Relaxed structures: YZnPS

In YZnPS, every S atom was replaced by Se or Te. Each began in the structure of YZnPS, and the atoms and the lattice relaxed within its symmetry.

YZnPS (R-3m), relaxed in rev-vdW-DF2 (VASP):
{"group": "R-3m", "cell": {"a": 4.022, "c": 37.182}, "sites": [["P", "6c", 0, 0, 0.377], ["S", "6c", 0, 0, 0.2062], ["Y", "6c", 0, 0, 0.0946], ["Zn", "6c", 0, 0, 0.3089]]}

YZnPS (R-3m), relaxed in r2SCAN+D3(BJ) (VASP):
{"group": "R-3m", "cell": {"a": 4.008, "c": 37.247}, "sites": [["P", "6c", 0, 0, 0.3762], ["S", "6c", 0, 0, 0.2067], ["Y", "6c", 0, 0, 0.0942], ["Zn", "6c", 0, 0, 0.3092]]}

YZnPSe (R-3m), relaxed in rev-vdW-DF2 (VASP):
{"group": "R-3m", "cell": {"a": 4.052, "c": 38.854}, "sites": [["P", "6c", 0, 0, 0.3749], ["Se", "6c", 0, 0, 0.2071], ["Y", "6c", 0, 0, 0.0896], ["Zn", "6c", 0, 0, 0.3099]]}

YZnPSe (R-3m), relaxed in r2SCAN+D3(BJ) (VASP):
{"group": "R-3m", "cell": {"a": 4.039, "c": 38.902}, "sites": [["P", "6c", 0, 0, 0.3742], ["Se", "6c", 0, 0, 0.2077], ["Y", "6c", 0, 0, 0.0894], ["Zn", "6c", 0, 0, 0.3102]]}

YZnPTe (R-3m), relaxed in rev-vdW-DF2 (VASP):
{"group": "R-3m", "cell": {"a": 4.113, "c": 40.922}, "sites": [["P", "6c", 0, 0, 0.3724], ["Te", "6c", 0, 0, 0.2076], ["Y", "6c", 0, 0, 0.0829], ["Zn", "6c", 0, 0, 0.3111]]}

YZnPSe (R-3m), held on the lattice of YZnPS, relaxed in HSE06+D3 (VASP):
{"group": "R-3m", "cell": {"a": 4.015, "c": 37.658}, "sites": [["P", "6c", 0, 0, 0.3756], ["Se", "6c", 0, 0, 0.2051], ["Y", "6c", 0, 0, 0.0913], ["Zn", "6c", 0, 0, 0.3097]]}

YZnPSe (R-3m), held on the lattice of YZnPS, relaxed in rev-vdW-DF2 (VASP):
{"group": "R-3m", "cell": {"a": 4.022, "c": 37.177}, "sites": [["P", "6c", 0, 0, 0.3762], ["Se", "6c", 0, 0, 0.2036], ["Y", "6c", 0, 0, 0.0917], ["Zn", "6c", 0, 0, 0.3091]]}

YZnPSe (R-3m), held on the lattice of YZnPS, relaxed in r2SCAN+D3(BJ) (VASP):
{"group": "R-3m", "cell": {"a": 4.008, "c": 37.241}, "sites": [["P", "6c", 0, 0, 0.3755], ["Se", "6c", 0, 0, 0.2042], ["Y", "6c", 0, 0, 0.0916], ["Zn", "6c", 0, 0, 0.3094]]}
